Relaxed structures from a DFT study of Ru on Ti's site in PbTiO3 (P4mm)

They can include metastable forms and reference structures, such as a clean host or a free molecule. Learned potentials proposed many of the starting structures, and made any amorphous part.

A periodic cell (O69Pb23RuTi22, charge +4), relaxed in r2SCAN:
115
Lattice="-11.5269 3.8423 0 0 -11.5269 4.4826 -3.8423 7.6846 8.9651" pbc="T T T"
O -1.903 0.02 1.642
O -11.521 1.959 1.639
O -7.71 1.953 1.639
O -9.604 3.909 1.561
O -3.841 -1.897 1.689
O -9.615 -0.015 1.694
O -5.791 0.012 1.691
O -3.87 1.938 1.689
Ti -5.77 -1.922 2.112
Ti -1.925 -1.919 2.122
Ti -9.616 1.846 2.091
Ti -5.8 1.923 2.134
Ti -2.005 1.925 2.101
Ti -9.611 -1.955 2.157
O -9.614 1.909 3.842
O -1.935 1.913 3.849
O -5.758 -5.765 3.912
O -1.883 -5.805 3.883
O -5.798 -1.966 3.886
O -9.612 -1.947 3.919
O -1.903 -1.914 3.881
O -5.818 1.938 3.891
O -9.612 -5.772 4.051
Pb -7.575 -7.784 4.482
Pb -3.843 -7.679 4.543
Pb -11.635 -3.736 4.493
Pb -7.56 -3.724 4.509
Pb -3.805 -3.822 4.567
Pb -11.523 0.04 4.564
Pb -7.676 0.037 4.576
Pb -3.854 0.003 4.587
Pb -11.561 3.824 4.595
Pb -7.663 3.824 4.616
Pb -3.844 3.84 4.583
O -7.745 -5.76 6.034
O -9.601 -3.914 6.034
O -5.798 -7.673 6.127
O -1.893 -7.693 6.13
O -11.466 -5.761 6.059
O -5.777 -3.856 6.131
O -11.502 -1.957 6.132
O -7.693 -1.957 6.142
O -11.521 1.941 6.139
O -13.446 3.841 6.129
O -5.781 3.846 6.15
O -7.708 5.771 6.149
O -13.44 7.678 6.148
O -3.817 -5.776 6.176
O -1.898 -3.851 6.157
O -3.845 -1.933 6.156
O -9.606 0.021 6.185
O -5.782 -0.003 6.172
O -7.693 1.94 6.158
O -3.847 1.921 6.165
O -9.607 3.87 6.161
O -11.513 5.761 6.153
Ru -9.605 -5.765 6.29
Ti -5.679 -5.761 6.585
Ti -1.888 -5.758 6.622
Ti -5.754 -1.916 6.621
Ti -1.923 -1.925 6.612
Ti -9.598 -1.838 6.589
Ti -5.759 1.915 6.629
Ti -9.611 1.962 6.639
Ti -13.45 5.753 6.617
Ti -5.774 5.768 6.586
Ti -9.614 5.769 6.68
O -9.587 -5.757 8.029
O -5.768 -5.768 8.334
O -9.612 -1.914 8.34
O -13.409 -1.932 8.377
O -5.762 -1.944 8.378
O -13.447 1.921 8.365
O -9.62 1.949 8.393
O -5.755 1.929 8.389
O -13.449 5.745 8.375
O -9.612 5.778 8.44
O -5.744 5.813 8.357
O -13.446 9.608 8.382
Pb -3.853 3.795 9.043
Pb -3.956 7.575 8.972
Pb -11.564 -3.822 9.09
Pb -7.66 -3.81 9.077
Pb -3.812 -3.823 9.078
Pb -11.539 0.028 9.085
Pb -7.687 0.013 9.065
Pb -3.827 -0.028 9.08
Pb -11.554 3.812 9.093
Pb -7.689 3.835 9.081
Pb -11.541 7.639 9.053
Pb -7.723 7.677 9.064
O -3.846 -5.76 10.65
O -9.612 -3.858 10.629
O -5.775 -3.842 10.612
O -11.531 -1.933 10.624
O -7.69 -1.936 10.627
O -5.763 -0.009 10.647
O -3.837 1.909 10.645
O -5.748 3.851 10.649
O -3.826 -1.939 10.702
O -13.443 0.01 10.702
O -9.61 -0.001 10.654
O -11.546 1.921 10.72
O -7.681 1.925 10.657
O -13.46 3.81 10.714
O -9.606 3.841 10.659
O -11.542 5.753 10.662
Ti -13.455 -1.921 11.1
Ti -9.609 -1.928 11.068
Ti -5.758 -1.919 11.094
Ti -9.605 1.925 11.112
Ti -5.761 1.922 11.075
Ti -13.447 1.91 11.218
O -9.643 -1.896 12.84
O -5.768 -1.925 12.86

A periodic cell (O69Pb23RuTi22, charge -1, atomic moments summing to 1 μB), relaxed in r2SCAN:
115
Lattice="-11.5269 3.8423 0 0 -11.5269 4.4826 -3.8423 7.6846 8.9651" pbc="T T T"
Pb -0.031 -0.067 0.111
O -9.606 -0.032 1.649
O -3.847 1.901 1.647
O -3.85 -1.953 1.661
O -5.749 -0.018 1.666
O -1.947 -0.026 1.661
O -11.548 1.862 1.666
O -7.666 1.871 1.676
O -9.614 3.718 1.691
Ti -9.606 -1.921 2.139
Ti -5.762 -1.927 2.123
Ti -1.929 -1.935 2.124
Ti -9.607 1.905 2.133
Ti -5.754 1.91 2.128
Ti -1.924 1.924 2.105
O -9.594 5.774 3.779
O -5.745 -5.762 3.902
O -1.922 -5.767 3.886
O -9.609 -1.886 3.896
O -5.767 -1.924 3.882
O -1.931 -1.928 3.88
O -9.606 1.907 3.903
O -5.746 1.915 3.884
O -1.91 1.922 3.869
O -9.615 -5.768 4.042
Pb -11.452 3.914 4.484
Pb -7.766 3.919 4.484
Pb -7.653 -7.748 4.603
Pb -3.842 -7.681 4.582
Pb -11.561 -3.771 4.615
Pb -7.661 -3.762 4.619
Pb -3.838 -3.817 4.582
Pb -11.527 0.044 4.58
Pb -7.681 0.043 4.588
Pb -3.828 0.019 4.565
Pb -3.842 3.855 4.562
O -11.603 -5.769 6.125
O -7.611 -5.756 6.133
O -3.841 -5.738 6.14
O -3.832 -1.88 6.145
O -9.61 0.035 6.142
O -5.741 0.028 6.146
O -11.524 1.949 6.136
O -3.836 1.944 6.138
O -13.436 3.865 6.119
O -9.605 3.862 6.123
O -5.763 3.86 6.126
O -11.512 5.772 6.113
O -7.701 5.773 6.12
O -13.437 7.683 6.128
O -5.739 -7.702 6.158
O -1.949 -7.655 6.164
O -5.741 -3.803 6.165
O -1.938 -3.811 6.151
O -9.603 -3.708 6.196
O -11.548 -1.863 6.171
O -7.66 -1.856 6.182
O -7.687 1.944 6.151
Ru -9.608 -5.759 6.307
Ti -5.763 -5.749 6.594
Ti -1.932 -5.729 6.621
Ti -9.605 -1.891 6.633
Ti -5.744 -1.889 6.624
Ti -1.907 -1.885 6.592
Ti -9.61 1.935 6.592
Ti -5.77 1.948 6.587
Ti -13.442 5.768 6.58
Ti -9.611 5.765 6.616
Ti -5.769 5.768 6.578
O -5.763 1.934 8.349
O -13.436 5.746 8.341
O -5.773 5.754 8.338
O -13.441 9.56 8.348
O -5.773 -5.746 8.361
O -13.463 -1.876 8.38
O -9.614 -1.883 8.406
O -5.728 -1.887 8.383
O -9.628 1.937 8.356
O -13.439 1.955 8.354
O -9.618 5.748 8.368
Pb -11.458 -3.899 8.973
Pb -7.778 -3.908 8.964
Pb -3.842 -3.818 9.079
Pb -11.545 0.011 9.079
Pb -7.691 -0.007 9.057
Pb -3.833 -0.013 9.079
Pb -11.55 3.82 9.083
Pb -7.691 3.823 9.055
Pb -3.844 3.817 9.052
Pb -11.535 7.665 9.059
Pb -7.688 7.676 9.053
O -3.84 -5.755 10.624
O -9.611 -3.848 10.614
O -5.766 -3.839 10.626
O -11.529 -1.915 10.618
O -7.695 -1.916 10.627
O -9.619 0.01 10.644
O -5.766 -0.002 10.637
O -7.694 1.912 10.641
O -3.844 1.91 10.644
O -9.617 3.83 10.643
O -5.782 3.823 10.625
O -11.529 5.75 10.646
O -3.827 -1.917 10.698
O -13.45 0.022 10.7
O -11.555 1.925 10.706
O -13.452 3.823 10.703
Ti -13.438 -1.936 11.072
Ti -9.611 -1.922 11.065
Ti -5.784 -1.932 11.086
Ti -9.613 1.921 11.113
Ti -5.771 1.918 11.093
Ti -13.457 1.92 11.215
O -9.62 -1.932 12.826
O -5.799 -1.934 12.843

A periodic cell (O69Pb23RuTi22, charge +1, atomic moments summing to 2.8 μB), relaxed in r2SCAN:
115
Lattice="-11.5269 3.8423 0 0 -11.5269 4.4826 -3.8423 7.6846 8.9651" pbc="T T T"
Pb -0.066 -0.069 0.053
O -9.607 3.823 1.633
O -3.841 -1.925 1.689
O -9.606 -0.011 1.691
O -5.766 0 1.693
O -1.923 -0.003 1.671
O -11.529 1.917 1.668
O -7.684 1.919 1.674
O -3.85 1.919 1.69
Ti -5.759 -1.92 2.136
Ti -1.921 -1.923 2.138
Ti -9.607 1.9 2.12
Ti -5.768 1.921 2.146
Ti -1.944 1.921 2.125
Ti -9.605 -1.928 2.161
O -9.602 5.759 3.664
O -5.736 -5.768 3.913
O -1.917 -5.769 3.895
O -9.607 -1.904 3.917
O -5.765 -1.927 3.898
O -1.915 -1.919 3.895
O -9.605 1.92 3.876
O -5.772 1.925 3.902
O -1.921 1.918 3.88
O -9.608 -5.769 4.049
Pb -7.612 -7.75 4.54
Pb -11.595 -3.774 4.547
Pb -7.613 -3.77 4.55
Pb -3.839 -7.681 4.586
Pb -3.822 -3.828 4.591
Pb -11.528 0.028 4.588
Pb -7.677 0.023 4.594
Pb -3.84 0.005 4.591
Pb -11.525 3.848 4.569
Pb -7.69 3.846 4.573
Pb -3.841 3.842 4.592
O -11.544 -5.765 6.12
O -7.663 -5.765 6.121
O -9.603 -3.822 6.124
O -5.758 -7.686 6.161
O -1.922 -7.679 6.166
O -3.831 -5.757 6.177
O -5.757 -3.834 6.165
O -1.914 -3.836 6.172
O -11.524 -1.916 6.162
O -7.677 -1.914 6.169
O -3.836 -1.912 6.172
O -9.605 0.016 6.176
O -5.761 0.007 6.174
O -11.521 1.936 6.156
O -7.687 1.933 6.17
O -3.837 1.926 6.173
O -13.439 3.847 6.152
O -5.769 3.845 6.157
O -9.604 3.861 6.153
O -11.511 5.762 6.151
O -7.703 5.766 6.153
O -13.438 7.677 6.159
Ru -9.603 -5.762 6.331
Ti -5.735 -5.756 6.613
Ti -1.911 -5.75 6.632
Ti -9.602 -1.892 6.614
Ti -5.75 -1.909 6.632
Ti -1.913 -1.912 6.624
Ti -9.609 1.937 6.628
Ti -5.761 1.925 6.626
Ti -13.441 5.756 6.622
Ti -5.773 5.762 6.604
Ti -9.61 5.76 6.667
O -5.761 -5.757 8.369
O -13.438 -1.91 8.39
O -9.605 -1.915 8.37
O -5.75 -1.921 8.391
O -13.44 1.93 8.382
O -9.62 1.935 8.386
O -5.758 1.922 8.385
O -13.439 5.746 8.381
O -9.612 5.757 8.422
O -5.767 5.768 8.365
O -13.444 9.576 8.379
Pb -11.526 -3.849 9.055
Pb -7.685 -3.843 9.051
Pb -3.824 -3.828 9.093
Pb -11.539 0.016 9.094
Pb -7.685 0.003 9.07
Pb -3.827 -0.016 9.095
Pb -11.545 3.82 9.103
Pb -7.684 3.835 9.077
Pb -3.845 3.819 9.065
Pb -11.532 7.664 9.073
Pb -7.699 7.683 9.072
O -9.608 -3.861 10.634
O -5.766 -3.842 10.64
O -11.527 -1.926 10.639
O -7.688 -1.927 10.634
O -3.842 -5.761 10.653
O -3.825 -1.927 10.711
O -13.444 0.015 10.71
O -9.608 -0.002 10.657
O -5.762 -0.004 10.655
O -11.545 1.919 10.72
O -7.684 1.918 10.654
O -3.838 1.912 10.661
O -13.449 3.818 10.72
O -9.608 3.836 10.668
O -5.761 3.84 10.651
O -11.531 5.756 10.669
Ti -13.446 -1.93 11.104
Ti -9.605 -1.933 11.084
Ti -5.77 -1.923 11.105
Ti -9.601 1.919 11.121
Ti -5.766 1.923 11.099
Ti -13.45 1.915 11.221
O -9.611 -1.927 12.846
O -5.792 -1.927 12.863

A periodic cell (O69Pb23RuTi22, charge +3, atomic moments summing to 0.9 μB), relaxed in r2SCAN:
115
Lattice="-11.5269 3.8423 0 0 -11.5269 4.4826 -3.8423 7.6846 8.9651" pbc="T T T"
O -1.896 0.013 1.642
O -9.609 3.831 1.62
O -3.837 -1.906 1.681
O -9.609 -0.008 1.683
O -5.768 0.009 1.68
O -11.528 1.922 1.654
O -7.693 1.922 1.658
O -3.853 1.937 1.685
Ti -5.76 -1.915 2.121
Ti -1.921 -1.918 2.122
Ti -9.612 1.891 2.118
Ti -5.786 1.923 2.131
Ti -1.979 1.927 2.084
Ti -9.607 -1.926 2.151
O -9.606 5.755 3.607
O -1.913 1.917 3.834
O -5.748 -5.765 3.923
O -1.904 -5.775 3.893
O -9.611 -1.914 3.913
O -5.771 -1.931 3.888
O -1.913 -1.911 3.883
O -9.609 1.91 3.875
O -5.793 1.935 3.888
O -9.606 -5.764 4.036
Pb -7.622 -7.786 4.505
Pb -3.84 -7.676 4.548
Pb -11.584 -3.727 4.52
Pb -7.617 -3.724 4.525
Pb -3.818 -3.815 4.571
Pb -11.518 0.037 4.582
Pb -7.683 0.03 4.593
Pb -3.849 0.007 4.586
Pb -11.547 3.829 4.584
Pb -7.668 3.824 4.598
Pb -3.842 3.843 4.582
O -11.462 -5.757 6.05
O -5.792 -7.677 6.129
O -1.892 -7.682 6.135
O -7.75 -5.761 6.054
O -9.604 -3.829 6.116
O -5.781 -3.845 6.138
O -11.525 1.94 6.149
O -13.445 3.846 6.134
O -5.771 3.844 6.142
O -9.605 3.863 6.147
O -11.512 5.762 6.147
O -7.703 5.767 6.14
O -13.438 7.676 6.143
O -3.829 -5.768 6.176
O -1.916 -3.839 6.159
O -11.517 -1.913 6.153
O -7.682 -1.915 6.161
O -3.843 -1.921 6.157
O -9.605 0.018 6.179
O -5.764 0.005 6.167
O -7.685 1.94 6.162
O -3.838 1.927 6.162
Ru -9.605 -5.763 6.329
Ti -5.697 -5.758 6.576
Ti -1.895 -5.751 6.621
Ti -9.6 -1.879 6.62
Ti -5.755 -1.912 6.622
Ti -1.923 -1.917 6.615
Ti -9.609 1.943 6.628
Ti -5.755 1.919 6.625
Ti -13.443 5.755 6.617
Ti -5.775 5.764 6.592
Ti -9.61 5.763 6.664
O -5.769 -5.765 8.327
O -13.42 -1.919 8.38
O -9.609 -1.905 8.376
O -5.754 -1.932 8.382
O -13.447 1.929 8.371
O -9.62 1.94 8.386
O -5.755 1.925 8.386
O -13.445 5.745 8.377
O -9.606 5.765 8.421
O -5.764 5.777 8.356
O -13.446 9.586 8.37
Pb -3.901 7.577 8.987
Pb -11.55 -3.825 9.072
Pb -7.66 -3.813 9.068
Pb -3.82 -3.821 9.085
Pb -11.533 0.028 9.096
Pb -7.687 0.013 9.075
Pb -3.83 -0.019 9.096
Pb -11.544 3.818 9.102
Pb -7.689 3.833 9.083
Pb -3.846 3.808 9.061
Pb -11.539 7.652 9.067
Pb -7.705 7.676 9.057
O -3.845 -5.761 10.643
O -9.607 -3.861 10.622
O -5.769 -3.841 10.626
O -11.53 -1.928 10.628
O -7.685 -1.931 10.633
O -5.762 3.845 10.645
O -3.827 -1.929 10.705
O -13.444 0.014 10.702
O -9.61 0.002 10.66
O -5.762 -0.004 10.655
O -11.542 1.924 10.717
O -7.685 1.92 10.661
O -3.839 1.913 10.653
O -13.454 3.822 10.713
O -9.603 3.841 10.665
O -11.533 5.758 10.664
Ti -13.452 -1.927 11.09
Ti -9.605 -1.931 11.072
Ti -5.759 -1.918 11.11
Ti -9.604 1.926 11.129
Ti -5.765 1.927 11.09
Ti -13.447 1.919 11.21
O -9.625 -1.92 12.839
O -5.782 -1.921 12.871

A periodic cell (O36Pb12RuTi11, charge +4), relaxed in HSE06:
60
Lattice="7.6846 -3.8423 4.4826 3.8423 7.6846 -4.4826 -3.8423 7.6846 4.4826" pbc="T T T"
O 3.864 5.783 -2.798
Ti 5.758 5.655 -2.373
Ti 1.956 5.753 -2.282
O 5.724 5.706 -0.649
O 1.968 5.777 -0.562
O 1.879 9.601 -0.627
O 1.91 1.908 -0.445
Pb 11.402 3.723 0.065
Pb 7.69 3.829 0.127
Pb 3.95 3.935 0.056
Pb -0.07 7.732 0.152
Pb 3.801 7.683 0.151
Pb 7.685 7.667 0.182
Pb -0.051 11.453 0.153
Pb 3.82 11.515 0.164
O 1.918 3.725 1.531
O 1.917 0.112 1.571
O 0.104 1.918 1.605
O 3.736 1.911 1.555
O 3.803 5.731 1.645
O 5.731 -0.003 1.677
O 7.707 1.92 1.747
O 5.716 3.816 1.673
O 9.632 3.858 1.692
O -0.006 5.719 1.681
O 7.644 5.752 1.709
O 1.919 7.689 1.707
O 5.733 7.683 1.709
O 3.839 9.6 1.713
O 1.916 11.502 1.712
O -0.016 9.583 1.782
Ru 1.926 1.922 1.861
Ti 5.868 1.913 2.109
Ti 9.492 5.75 2.146
Ti 1.896 5.851 2.099
Ti 5.71 5.762 2.163
Ti 1.92 9.592 2.208
Ti 5.748 9.588 2.228
Ti -1.917 9.606 2.305
O 1.961 1.947 3.549
O 5.797 1.873 3.835
O 1.88 5.798 3.822
O 5.748 -1.92 3.906
O -1.918 5.741 3.914
O 5.714 5.738 3.878
O 1.915 9.593 3.93
O 5.793 9.622 3.956
Pb 7.534 0.113 4.543
Pb 0.129 7.562 4.547
Pb 3.881 3.877 4.701
Pb 3.893 7.629 4.66
O 5.757 -0.026 6.139
O -0.023 5.764 6.135
O 3.815 1.897 6.195
O 1.907 3.824 6.202
O 5.736 3.835 6.238
O 3.84 5.746 6.231
O 5.767 7.668 6.278
Ti 5.739 1.92 6.677
Ti 1.92 5.74 6.665

A periodic cell (O36Pb12RuTi11, charge +3, net moment 1 μB), relaxed in HSE06:
60
Lattice="7.6846 -3.8423 4.4826 3.8423 7.6846 -4.4826 -3.8423 7.6846 4.4826" pbc="T T T"
O 3.866 5.761 -2.798
Ti 5.771 5.71 -2.341
O 1.912 9.611 -0.667
O 5.744 5.721 -0.619
O 1.965 5.794 -0.59
O 1.924 1.921 -0.457
Pb 7.693 3.842 0.111
Pb 3.91 3.967 0.057
Pb 3.808 7.705 0.145
Pb 7.691 7.683 0.142
Pb -0.037 7.737 0.16
Pb -0.017 11.466 0.163
Pb 3.824 11.513 0.166
O 3.709 1.92 1.54
O 0.122 1.926 1.552
O 1.921 3.821 1.63
O 1.919 0.027 1.653
O 5.723 0.013 1.684
O 7.71 1.932 1.731
O 5.709 3.829 1.661
O 9.655 3.861 1.664
O -0.003 5.757 1.675
O 3.818 5.769 1.654
O 7.662 5.756 1.69
O 1.922 7.699 1.704
O 5.757 7.695 1.688
O 3.852 9.603 1.718
O 1.928 11.51 1.714
Ru 1.92 1.926 1.846
O -0.011 9.596 1.772
Ti 5.869 1.93 2.095
Ti 1.906 5.817 2.132
Ti 5.725 5.776 2.146
Ti 9.514 5.76 2.106
Ti 9.649 1.928 2.171
Ti 1.928 9.601 2.217
Ti 5.763 9.593 2.217
Ti -1.91 9.612 2.286
O 1.919 1.941 3.567
O 5.789 1.91 3.816
O 5.752 -1.917 3.901
O -1.911 5.736 3.89
O 1.897 5.804 3.855
O 5.729 5.76 3.861
O 1.926 9.599 3.937
O 5.797 9.604 3.943
Pb 7.601 0.14 4.525
Pb 7.628 11.398 4.537
Pb 0.095 7.551 4.553
Pb 3.891 7.638 4.649
Pb 3.881 3.885 4.675
O 5.785 -0.015 6.12
O 3.834 1.903 6.181
O 1.927 3.827 6.203
O 5.744 3.852 6.233
O -0.004 5.75 6.151
O 3.85 5.762 6.227
O 5.766 7.674 6.264
Ti 5.751 1.919 6.651
Ti 1.93 5.75 6.665

A periodic cell (O36Pb12RuTi11, charge +2, net moment 2 μB), relaxed in HSE06:
60
Lattice="7.6846 -3.8423 4.4826 3.8423 7.6846 -4.4826 -3.8423 7.6846 4.4826" pbc="T T T"
Pb 3.801 7.574 -4.41
O 3.848 5.744 -2.791
Ti 5.769 5.746 -2.342
O 1.92 9.617 -0.671
O 1.942 5.813 -0.598
O 5.77 5.752 -0.623
O 1.921 1.919 -0.443
Pb 3.893 3.95 0.047
Pb 7.686 3.844 0.114
Pb 3.807 7.696 0.145
Pb 7.688 7.684 0.137
Pb -0.03 7.729 0.167
Pb -0.012 11.477 0.176
Pb 3.826 11.518 0.167
O 1.921 -0.007 1.649
O 0.093 1.925 1.575
O 3.746 1.922 1.567
O 5.728 3.843 1.65
O 1.92 3.851 1.634
O 3.832 5.783 1.645
O 5.733 0.001 1.682
O 7.689 1.928 1.721
O 9.638 3.853 1.661
O -0.011 5.775 1.676
O 7.68 5.763 1.682
O 1.922 7.696 1.697
O 5.763 7.699 1.677
O 3.856 9.601 1.709
O 1.927 11.51 1.709
O -0.017 9.596 1.777
Ru 1.922 1.925 1.876
Ti 5.819 1.933 2.094
Ti 1.915 5.782 2.132
Ti 5.74 5.772 2.134
Ti 9.554 5.762 2.101
Ti 9.624 1.933 2.163
Ti 1.934 9.599 2.204
Ti 5.766 9.591 2.212
Ti -1.913 9.611 2.289
O 1.935 1.927 3.589
O 5.759 1.931 3.812
O 5.74 -1.913 3.895
O -1.917 5.713 3.886
O 1.929 5.777 3.853
O 5.734 5.757 3.852
O 1.946 9.595 3.922
O 5.783 9.584 3.936
Pb 7.626 0.124 4.538
Pb 0.078 7.573 4.548
Pb 3.876 3.884 4.674
Pb 3.879 7.645 4.652
O 5.779 -0.005 6.116
O 0.003 5.738 6.147
O 3.835 1.908 6.182
O 1.928 3.824 6.203
O 5.741 3.858 6.24
O 3.854 5.758 6.236
O 5.755 7.663 6.268
Ti 5.754 1.912 6.65
Ti 1.924 5.754 6.66

A periodic cell (O36Pb12RuTi11, charge +1, net moment 3 μB), relaxed in HSE06:
60
Lattice="7.6846 -3.8423 4.4826 3.8423 7.6846 -4.4826 -3.8423 7.6846 4.4826" pbc="T T T"
Pb 3.775 7.617 -4.371
O 3.836 5.75 -2.784
Ti 5.771 5.745 -2.361
O 1.924 5.799 -0.587
O 5.777 5.758 -0.641
O 1.903 9.62 -0.628
O 1.916 1.914 -0.448
Pb 7.686 3.845 0.138
Pb -0.077 3.922 0.096
Pb 3.908 3.913 0.078
Pb 3.836 7.706 0.109
Pb 7.67 7.701 0.114
Pb 3.849 11.508 0.121
Pb -0.028 7.716 0.169
Pb -0.015 11.491 0.178
O 1.919 -0.012 1.636
O -0.011 1.925 1.643
O 3.853 1.914 1.621
O 1.926 3.855 1.624
O 3.847 5.775 1.644
O 5.763 -0.013 1.689
O 7.686 1.913 1.713
O 5.759 3.849 1.667
O 9.602 3.842 1.689
O -0.01 5.768 1.691
O 7.679 5.771 1.675
O 1.924 7.694 1.682
O 5.763 7.705 1.66
O 3.858 9.604 1.671
O 1.923 11.513 1.694
Ru 1.923 1.924 1.846
O -0.019 9.597 1.77
Ti 5.779 1.93 2.128
Ti 1.93 5.781 2.117
Ti 5.762 5.777 2.134
Ti 9.579 5.77 2.136
Ti 9.602 1.925 2.177
Ti 1.938 9.6 2.17
Ti 5.764 9.598 2.186
Ti -1.923 9.601 2.278
O 1.941 1.933 3.623
O 5.761 1.935 3.85
O 1.947 5.769 3.838
O 5.738 -1.93 3.88
O -1.933 5.724 3.888
O 5.757 5.77 3.851
O 1.966 9.591 3.886
O 5.773 9.588 3.907
Pb 3.857 3.856 4.64
Pb 0.086 7.613 4.573
Pb 3.872 7.656 4.66
O 5.753 0.009 6.146
O 0.007 5.748 6.14
O 3.83 1.924 6.166
O 1.924 3.826 6.169
O 5.751 3.859 6.239
O 3.859 5.749 6.235
O 5.755 7.657 6.263
Ti 1.923 5.75 6.646
Ti 5.75 1.917 6.654

A periodic cell (O36Pb12RuTi11, net moment 2 μB), relaxed in HSE06:
60
Lattice="7.6846 -3.8423 4.4826 3.8423 7.6846 -4.4826 -3.8423 7.6846 4.4826" pbc="T T T"
Pb 3.788 7.632 -4.329
O 3.817 5.726 -2.777
Ti 5.77 5.756 -2.361
O 1.908 5.805 -0.589
O 5.783 5.765 -0.637
O 1.903 9.623 -0.626
O 1.912 1.911 -0.44
Pb 7.684 3.847 0.136
Pb -0.063 3.908 0.136
Pb 3.894 3.901 0.115
Pb 3.846 7.712 0.098
Pb 7.666 7.715 0.099
Pb 3.857 11.5 0.111
Pb -0.025 7.712 0.171
Pb -0.012 11.491 0.183
O 1.92 -0.076 1.633
O -0.076 1.926 1.642
O 3.918 1.915 1.616
O 1.928 3.92 1.621
O 3.866 5.801 1.644
O 5.777 7.716 1.645
O 5.781 -0.033 1.694
O 7.685 1.899 1.691
O 9.574 3.828 1.695
O 5.785 3.864 1.669
O -0.023 5.794 1.699
O 7.681 5.784 1.652
O 1.925 7.703 1.661
O 3.862 9.604 1.661
O 1.921 11.502 1.677
O -0.024 9.596 1.771
Ru 1.924 1.923 1.865
Ti 5.763 1.929 2.128
Ti 1.934 5.768 2.115
Ti 5.775 5.783 2.123
Ti 9.594 5.774 2.131
Ti 9.589 1.92 2.176
Ti 1.938 9.598 2.159
Ti 5.769 9.6 2.176
Ti -1.929 9.597 2.281
O 1.944 1.936 3.649
O 1.958 5.761 3.842
O 5.771 5.779 3.841
O 5.735 -1.937 3.879
O 5.753 1.945 3.854
O -1.941 5.719 3.888
O 1.979 9.586 3.874
O 5.77 9.579 3.896
Pb 3.847 3.846 4.625
Pb 0.068 7.622 4.61
Pb 3.863 7.652 4.66
O 0.019 5.723 6.144
O 5.734 0.03 6.151
O 3.829 1.937 6.156
O 1.929 3.822 6.156
O 5.747 3.866 6.238
O 3.862 5.738 6.234
O 5.742 7.644 6.262
Ti 1.924 5.745 6.645
Ti 5.747 1.922 6.653

A periodic cell (O36Pb12RuTi11, charge -1, net moment 1 μB), relaxed in HSE06:
60
Lattice="7.6846 -3.8423 4.4826 3.8423 7.6846 -4.4826 -3.8423 7.6846 4.4826" pbc="T T T"
Pb 3.824 7.628 -4.292
O 3.816 5.702 -2.768
Ti 5.78 5.73 -2.335
O 5.777 5.725 -0.598
O 1.897 5.791 -0.598
O 1.908 9.633 -0.646
O 1.905 1.897 -0.453
Pb 3.911 7.773 0.048
Pb 7.598 7.776 0.032
Pb 7.686 3.854 0.135
Pb 3.914 11.45 0.062
Pb -0.044 3.914 0.167
Pb 3.859 3.913 0.151
Pb -0.03 7.72 0.167
Pb -0.002 11.489 0.18
O 3.932 1.913 1.646
O 7.68 5.775 1.638
O 1.92 7.728 1.639
O 5.787 7.718 1.634
O 1.919 -0.142 1.714
O 5.78 -0.037 1.702
O -0.087 1.932 1.662
O 7.686 1.897 1.678
O 9.579 3.821 1.69
O 5.784 3.862 1.674
O 1.931 3.987 1.697
O -0.024 5.817 1.696
O 3.873 5.822 1.658
O 3.866 9.605 1.654
O 1.917 11.481 1.666
Ru 1.925 1.926 1.835
O -0.031 9.598 1.757
Ti 5.765 1.924 2.122
Ti 1.943 5.797 2.127
Ti 5.781 5.785 2.112
Ti 9.586 5.79 2.107
Ti 9.588 1.911 2.168
Ti 1.928 9.598 2.159
Ti 5.773 9.603 2.156
O 1.963 1.956 3.778
O 5.788 5.797 3.829
O 5.758 -1.954 3.885
O 5.753 1.941 3.853
O -1.952 5.73 3.872
O 1.953 5.807 3.868
O 1.968 9.58 3.877
O 5.784 9.582 3.874
Pb 3.741 3.76 4.53
Pb 0.04 7.601 4.648
Pb 3.863 7.629 4.657
O 5.738 0.043 6.143
O 3.83 1.941 6.126
O 1.938 3.823 6.146
O 5.748 3.866 6.235
O 0.028 5.704 6.17
O 3.858 5.748 6.234
O 5.738 7.642 6.247
Ti 5.746 1.933 6.637
Ti 1.934 5.741 6.652
Ti 5.736 5.735 6.75

A periodic cell (O36Pb12RuTi11, charge -2), relaxed in HSE06:
60
Lattice="7.6846 -3.8423 4.4826 3.8423 7.6846 -4.4826 -3.8423 7.6846 4.4826" pbc="T T T"
Pb 3.815 7.651 -4.255
O 3.801 5.699 -2.76
Ti 5.771 5.717 -2.327
O 1.883 5.747 -0.584
O 5.759 5.705 -0.585
O 1.858 9.629 -0.594
O 1.889 1.884 -0.477
Pb 3.957 7.823 0.01
Pb 7.588 7.779 0.022
Pb 3.907 11.42 0.037
Pb 7.682 3.84 0.148
Pb -0.041 3.862 0.218
Pb 3.845 3.872 0.199
Pb -0.047 7.709 0.166
Pb -0.016 11.482 0.173
O 7.663 5.773 1.622
O 1.909 7.719 1.634
O 5.78 7.71 1.622
O 3.848 9.601 1.644
O 1.903 -0.162 1.739
O 5.786 -0.046 1.707
O -0.157 1.913 1.744
O 7.694 1.876 1.666
O 5.8 3.849 1.698
O 9.547 3.804 1.715
O 1.937 3.99 1.739
O -0.027 5.798 1.705
O 3.873 5.813 1.667
O -0.036 9.601 1.74
O 1.909 11.483 1.66
Ru 1.917 1.917 1.786
O 3.982 1.909 1.75
Ti 1.939 5.802 2.129
Ti 5.775 5.776 2.111
Ti 9.565 5.783 2.145
Ti 1.904 9.589 2.136
Ti 5.764 9.603 2.116
Ti 5.773 1.906 2.162
Ti 9.58 1.889 2.182
O 5.805 5.814 3.827
O 5.779 9.594 3.834
O 5.759 -1.985 3.871
O 5.796 1.912 3.908
O 1.964 1.964 3.874
O -1.969 5.749 3.867
O 1.937 5.82 3.877
O 1.948 9.573 3.856
Pb 3.624 3.638 4.401
Pb 0.008 7.626 4.692
Pb 3.853 7.607 4.654
O 3.828 1.942 6.111
O 1.924 3.824 6.113
O 5.714 0.035 6.169
O 5.766 3.859 6.24
O 0.019 5.702 6.172
O 3.847 5.749 6.234
O 5.736 7.639 6.228
Ti 5.739 1.94 6.63
Ti 1.936 5.729 6.637
Ti 5.715 5.716 6.73
